Crystal record: Zr6AlSi (P-6m2)

This crystal was built from Ti6GaSi (P-6m2) by replacing Ti by Zr, then replacing Ga by Al.

VASP relaxed the cell in r2SCAN, with PBE PAW potentials (Al, Si, Zr_sv), a 500 eV cutoff, Gaussian smearing of 0.1 eV. That geometry also served for the hybrid HSE06 (VASP). A copy was also relaxed with PBEsol (GPAW) and the machine-learned potential PET-OMAD-S.

Computing times, on virtual CPUs of a shared Intel Xeon server
Method | k-points | One run
r2SCAN (VASP) | 7×7×7 | not given
PBEsol (GPAW) | 7×7×7 | 2.7 min on 2 CPUs
mTASK (VASP) | 7×7×7 | not given
HSE06 (VASP) | 6×6×6 | not given
PET-OMAD-S | n/a | under 1 s on 1 CPU
One run is the wall time to compute the 8-atom cell from scratch, at fixed geometry with those k-points, plus any analysis of its bands, orbitals and charges, which differs between methods. HSE06 (VASP) takes its exact exchange from every second k-point along each axis.

Optical values are for the mean permittivity over polarisations, from direct transitions, broadened by 0.1 eV or more, and lack excitons, local fields and phonons. They have a k-mesh of their own (10×10×10), which can leave them a few per cent off. Free electrons have Gaussian fillings of 0.2 eV here, and an assumed damping of 0.1 eV. In tests on known metals, the reflectance of orange or red light was typically 5 points off, but up to 30 in coloured ones such as copper and gold. In tests on known crystals, the index and extinction at 193 nm were typically 0.1 off, and at times 0.6. HSE06 tends to make a metal's bands too wide and its moments too large, so a GGA is often nearer to measurement. The density of states is a broadened average over interpolated bands, and can be 20% or more from the value at the Fermi level itself.

data_Zr6AlSi
_symmetry_space_group_name_H-M 'P-6m2'
_symmetry_Int_Tables_number 187
_cell_length_a 6.147
_cell_length_b 6.147
_cell_length_c 5.007
_cell_angle_alpha 90
_cell_angle_beta 90
_cell_angle_gamma 120
loop_
_atom_site_label
_atom_site_fract_x
_atom_site_fract_y
_atom_site_fract_z
Si1 0 0 0.5
Zr1 0.16 0.32 0
Zr2 0.5045 0.009 0.5
Al1 0.6667 0.3333 0

Property | Method and value
Formation energy (eV/atom) | r2SCAN gives −0.341, PBEsol gives −0.365, PET-OMAD-S gives −0.360
Volume per atom (Å³) | r2SCAN gives 20.48, PBEsol gives 19.74, PET-OMAD-S gives 19.84
Reflectance at 589 nm (%) | r2SCAN gives 56.7, PBEsol gives 57.9
Refractive index at 589 nm | r2SCAN gives 3.52, PBEsol gives 3.44
Extinction coefficient at 193 nm | r2SCAN gives 2.44, PBEsol gives 2.51
Bulk modulus (GPa) | PET-OMAD-S gives 107
Density of states at E_F (states/eV per atom) | r2SCAN gives 0.59, HSE06 gives 0.44, PBEsol gives 0.65

It has no band gap in r2SCAN, and the states at the Fermi level are mainly Zr d. It has none in HSE06 either.

At 0 K, PET-OMAD-S finds no imaginary vibration in a supercell of 64 atoms.